Relaxed structures: NiAgCu5

Biaxial strain was applied to NiAgCu5 in the (0001) plane. Positive strain is tensile. The atoms and the rest of the lattice relaxed, so that the only stress is the imposed one.

NiAgCu5 (R3m), relaxed in PBEsol:
{"group": "R3m", "cell": {"a": 2.587, "c": 43.595}, "sites": [["Ag", "3a", 0, 0, 0.7135], ["Cu", "3a", 0, 0, 0.1452], ["Cu", "3a", 0, 0, 0.284], ["Cu", "3a", 0, 0, 0.4324], ["Cu", "3a", 0, 0, 0.5711], ["Cu", "3a", 0, 0, 0.8581], ["Ni", "3a", 0, 0, 0.9956]]}

NiAgCu5 (R3m), relaxed in HSE06:
{"group": "R3m", "cell": {"a": 2.624, "c": 44.556}, "sites": [["Ag", "3a", 0, 0, 0.7128], ["Cu", "3a", 0, 0, 0.1449], ["Cu", "3a", 0, 0, 0.2848], ["Cu", "3a", 0, 0, 0.4318], ["Cu", "3a", 0, 0, 0.5716], ["Cu", "3a", 0, 0, 0.8584], ["Ni", "3a", 0, 0, 0.9957]]}

NiAgCu5 (R3m), -1% biaxial strain in the (0001) plane, relaxed in r2SCAN:
{"group": "R3m", "cell": {"a": 2.573, "c": 44.16}, "sites": [["Ag", "3a", 0, 0, 0.7134], ["Cu", "3a", 0, 0, 0.1454], ["Cu", "3a", 0, 0, 0.2839], ["Cu", "3a", 0, 0, 0.4327], ["Cu", "3a", 0, 0, 0.571], ["Cu", "3a", 0, 0, 0.8582], ["Ni", "3a", 0, 0, 0.9953]]}

NiAgCu5 (R3m), -1% biaxial strain in the (0001) plane, relaxed in PBEsol:
{"group": "R3m", "cell": {"a": 2.561, "c": 43.923}, "sites": [["Ag", "3a", 0, 0, 0.2865], ["Cu", "3a", 0, 0, 0.1419], ["Cu", "3a", 0, 0, 0.4289], ["Cu", "3a", 0, 0, 0.5676], ["Cu", "3a", 0, 0, 0.716], ["Cu", "3a", 0, 0, 0.8547], ["Ni", "3a", 0, 0, 0.0044]]}

NiAgCu5 (R3m), -1% biaxial strain in the (0001) plane, relaxed in HSE06:
{"group": "R3m", "cell": {"a": 2.598, "c": 44.88}, "sites": [["Ag", "3a", 0, 0, 0.2872], ["Cu", "3a", 0, 0, 0.1416], ["Cu", "3a", 0, 0, 0.4284], ["Cu", "3a", 0, 0, 0.5682], ["Cu", "3a", 0, 0, 0.7153], ["Cu", "3a", 0, 0, 0.8551], ["Ni", "3a", 0, 0, 0.0043]]}

NiAgCu5 (R3m), +1% biaxial strain in the (0001) plane, relaxed in r2SCAN:
{"group": "R3m", "cell": {"a": 2.625, "c": 43.486}, "sites": [["Ag", "3a", 0, 0, 0.2865], ["Cu", "3a", 0, 0, 0.1418], ["Cu", "3a", 0, 0, 0.4289], ["Cu", "3a", 0, 0, 0.5673], ["Cu", "3a", 0, 0, 0.7161], ["Cu", "3a", 0, 0, 0.8546], ["Ni", "3a", 0, 0, 0.0047]]}

NiAgCu5 (R3m), +1% biaxial strain in the (0001) plane, relaxed in PBEsol:
{"group": "R3m", "cell": {"a": 2.613, "c": 43.257}, "sites": [["Ag", "3a", 0, 0, 0.7135], ["Cu", "3a", 0, 0, 0.1452], ["Cu", "3a", 0, 0, 0.284], ["Cu", "3a", 0, 0, 0.4324], ["Cu", "3a", 0, 0, 0.5711], ["Cu", "3a", 0, 0, 0.8581], ["Ni", "3a", 0, 0, 0.9956]]}

NiAgCu5 (R3m), +1% biaxial strain in the (0001) plane, relaxed in HSE06:
{"group": "R3m", "cell": {"a": 2.651, "c": 44.201}, "sites": [["Ag", "3a", 0, 0, 0.2872], ["Cu", "3a", 0, 0, 0.1416], ["Cu", "3a", 0, 0, 0.4284], ["Cu", "3a", 0, 0, 0.5682], ["Cu", "3a", 0, 0, 0.7152], ["Cu", "3a", 0, 0, 0.8551], ["Ni", "3a", 0, 0, 0.0043]]}

NiAgCu5 (R3m), +2% biaxial strain in the (0001) plane, relaxed in r2SCAN:
{"group": "R3m", "cell": {"a": 2.651, "c": 43.145}, "sites": [["Ag", "3a", 0, 0, 0.7135], ["Cu", "3a", 0, 0, 0.1454], ["Cu", "3a", 0, 0, 0.2839], ["Cu", "3a", 0, 0, 0.4327], ["Cu", "3a", 0, 0, 0.5711], ["Cu", "3a", 0, 0, 0.8582], ["Ni", "3a", 0, 0, 0.9953]]}

NiAgCu5 (R3m), +2% biaxial strain in the (0001) plane, relaxed in PBEsol:
{"group": "R3m", "cell": {"a": 2.639, "c": 42.919}, "sites": [["Ag", "3a", 0, 0, 0.7135], ["Cu", "3a", 0, 0, 0.1452], ["Cu", "3a", 0, 0, 0.284], ["Cu", "3a", 0, 0, 0.4324], ["Cu", "3a", 0, 0, 0.5711], ["Cu", "3a", 0, 0, 0.8581], ["Ni", "3a", 0, 0, 0.9956]]}

NiAgCu5 (R3m), +2% biaxial strain in the (0001) plane, relaxed in HSE06:
{"group": "R3m", "cell": {"a": 2.677, "c": 43.787}, "sites": [["Ag", "3a", 0, 0, 0.7129], ["Cu", "3a", 0, 0, 0.145], ["Cu", "3a", 0, 0, 0.2847], ["Cu", "3a", 0, 0, 0.4319], ["Cu", "3a", 0, 0, 0.5716], ["Cu", "3a", 0, 0, 0.8584], ["Ni", "3a", 0, 0, 0.9956]]}

NiAgCu5 (R3m), +2% biaxial strain in the (0001) plane, other dimensions held, relaxed in r2SCAN:
{"group": "R3m", "cell": {"a": 2.651, "c": 43.828}, "sites": [["Ag", "3a", 0, 0, 0.7134], ["Cu", "3a", 0, 0, 0.1454], ["Cu", "3a", 0, 0, 0.2839], ["Cu", "3a", 0, 0, 0.4328], ["Cu", "3a", 0, 0, 0.5711], ["Cu", "3a", 0, 0, 0.8582], ["Ni", "3a", 0, 0, 0.9952]]}

NiAgCu5 (R3m), +2% biaxial strain in the (0001) plane, other dimensions held, relaxed in PBEsol:
{"group": "R3m", "cell": {"a": 2.639, "c": 43.595}, "sites": [["Ag", "3a", 0, 0, 0.7134], ["Cu", "3a", 0, 0, 0.1452], ["Cu", "3a", 0, 0, 0.284], ["Cu", "3a", 0, 0, 0.4325], ["Cu", "3a", 0, 0, 0.5711], ["Cu", "3a", 0, 0, 0.8582], ["Ni", "3a", 0, 0, 0.9955]]}

NiAgCu5 (R3m), +2% biaxial strain in the (0001) plane, other dimensions held, relaxed in HSE06:
{"group": "R3m", "cell": {"a": 2.677, "c": 44.56}, "sites": [["Ag", "3a", 0, 0, 0.7127], ["Cu", "3a", 0, 0, 0.1449], ["Cu", "3a", 0, 0, 0.2849], ["Cu", "3a", 0, 0, 0.4318], ["Cu", "3a", 0, 0, 0.5717], ["Cu", "3a", 0, 0, 0.8585], ["Ni", "3a", 0, 0, 0.9956]]}
